Relaxed structures: ScNi5

In ScNi5, every Ni atom was replaced by Fe, Zn or Rh. Each began in the structure of ScNi5, and the atoms and the lattice relaxed within its symmetry.

ScZn5 (P6/mmm), held on the lattice of ScNi5, relaxed in PBE (VASP):
{"group": "P6/mmm", "cell": {"a": 4.747, "c": 3.964}, "sites": [["Sc", "1a", 0, 0, 0], ["Zn", "2c", "1/3", "2/3", 0], ["Zn", "3g", 0, 0.5, 0.5]]}
